Crystal record: Cr3Mn3O8 (P-1)

The starting structure is Materials Project mp-1290512.

Method
VASP relaxed the atoms and the lattice in PBE+U, with PBE PAW potentials (O, Cr_pv, Mn_pv), a 520 eV cutoff, Gaussian smearing of 0.05 eV, U = 3.7 eV on Cr d, U = 3.9 eV on Mn d and 5×5×2 k-points along the computed cell's own vectors. r2SCAN was run once at that geometry, with no U, from the same starting spins. Its potential for Cr has the 3p shell in the core. The spins are collinear and spin–orbit coupling is left out, so no moment has an orbital part. An atom's moment is the part within a sphere round it, so the atoms' moments needn't add up to the cell's. In a test, such moments on V to Ni lay typically 0.2 to 0.4 μB from measured ordered moments. In a test, a search of spin orders like the one below ended with antiparallel spins for three in four known antiferromagnets, and with parallel ones for seven in eight ferromagnets.

Computing times, on virtual CPUs of a shared Intel Xeon server
Method | k-points | Work | Runs | Total CPU time
PBE+U (VASP) | 5×5×2 | 1 cell of 28 atoms, relaxed | 6 | 5.6 h
r2SCAN (VASP) | 5×5×2 | 1 cell of 28 atoms, fixed geometry | 1 | 2.4 h
A total includes any relaxation, mostly from another method's geometry, and further runs for band edges, spin states, other properties or references, whose cells and meshes can differ.

The PBE+U formation energy is against the pure elements, each relaxed by the same method but with no U on Cr or Mn. It includes the fitted corrections of Wang et al. (2021) that the Materials Project uses: −0.687 eV for each O, −1.999 eV for each Cr and −1.668 eV for each Mn. In a test on known compounds, such values lay typically 0.05 eV per atom from measured enthalpies, and over 0.18 in one case of ten. It doesn't show whether the crystal is stable against other compounds.

Structure
The crystal is triclinic (P-1). Its 28-atom cell in fractional coordinates:
a, b, c = 6.076, 6.118, 10.688 Å; α, β, γ = 107.88°, 108.62°, 59.48°
O 0.5611 0.5684 0.708
O 0.0611 0.0684 0.208
O 0.3138 0.3065 0.917
O 0.8138 0.8065 0.417
O 0.8016 0.795 0.922
O 0.3016 0.295 0.422
O 0.7978 0.3528 0.9325
O 0.2978 0.8528 0.4325
O 0.3549 0.7921 0.9319
O 0.8549 0.2921 0.4319
O 0.0734 0.0799 0.703
O 0.5734 0.5799 0.203
O 0.0772 0.5221 0.6925
O 0.5772 0.0221 0.1925
O 0.52 0.0829 0.6931
O 0.02 0.5829 0.1931
Cr 0.4375 0.4375 0.8125
Cr 0.9375 0.9375 0.3125
Cr 0.4375 0.9375 0.8125
Cr 0.9375 0.4375 0.3125
Cr 0.9375 0.4375 0.8125
Cr 0.4375 0.9375 0.3125
Mn 0.1875 0.1875 0.5625
Mn 0.6875 0.6875 0.0625
Mn 0.5044 0.5029 0.5003
Mn 0.8706 0.8721 0.6246
Mn 0.3706 0.3721 0.1246
Mn 0.0044 0.0029 0.0003

Spin moments in μB, in the same order of atoms:
PBE+U: 0.00 0.00 0.02 0.02 0.03 0.03 −0.03 −0.03 −0.01 −0.01 0.05 0.05 −0.02 −0.02 0.00 0.00 −2.94 −2.94 −2.93 −2.93 2.92 2.92 3.89 3.89 −4.56 4.56 4.56 −4.56
r2SCAN: −0.02 −0.02 0.02 0.02 0.02 0.02 −0.02 −0.02 −0.02 −0.02 0.08 0.08 0.00 0.00 0.00 0.00 −2.87 −2.87 −2.86 −2.86 2.84 2.84 3.78 3.78 −4.44 4.43 4.43 −4.44

Results
Net spin moment of the 28-atom cell: PBE+U gives 2.00 μB, r2SCAN gives 2.01 μB
Formation energy: PBE+U gives −2.252 eV/atom
Volume: PBE+U gives 11.40 Å³ per atom

In PBE+U the state given has antiparallel spins that don't cancel, and a gap at the computed k-points. Its spins started with sizes of 4 μB on Cr and 5 μB on Mn. The crystal was first relaxed from a start with parallel spins, and two other patterns of signs were then tried at that geometry. The lower lay 6 meV per atom of Cr or Mn below the first state, so it was relaxed in its turn and is the one given. The first had parallel spins, with a net moment of 46.00 μB for this cell. So small a difference leaves the true order open. The relaxation kept the symmetry of the atoms and their starting spins. Any distortions of under 0.02 Å were then averaged out. The crystal started in the space group Cm and ended in P-1. That change may belong to this one state at 0 K, and need not be seen in a sample.